Relaxed structures: CoZn2O3

In CoZn2O3, the spins of the Co atoms were started parallel, alternating in sign from one plane of Co to the next, or absent. Indices refer to the conventional cell of the ordered crystal (Cmc21). On the hexagonal axes of the simpler crystal in which Co and Zn aren't told apart, (001) is of the type {0001}. The atoms, the lattice and the sizes of the moments relaxed in each state.

CoZn2O3 (Cmc21), spins alternating (001) planes, relaxed in PBE (VASP):
{"group": "Cmc2_1", "cell": {"a": 3.259, "b": 16.983, "c": 5.298}, "sites": [["Co", "4a", 0, 0.2235, 0.4936], ["O", "4a", 0, 0.1134, 0.6205], ["O", "4a", 0, 0.2237, 0.1257], ["O", "4a", 0, 0.4446, 0.6206], ["Zn", "4a", 0, 0.1118, 0.9988], ["Zn", "4a", 0, 0.4435, 0.9999]]}

CoZn2O3 (Cmc21), no spin, relaxed in PBE (VASP):
{"group": "Cmc2_1", "cell": {"a": 3.251, "b": 16.459, "c": 5.185}, "sites": [["Co", "4a", 0, 0.214, 0.4453], ["O", "4a", 0, 0.1146, 0.6436], ["O", "4a", 0, 0.2476, 0.0897], ["O", "4a", 0, 0.4401, 0.636], ["Zn", "4a", 0, 0.1211, 0.0223], ["Zn", "4a", 0, 0.4438, 0.0222]]}
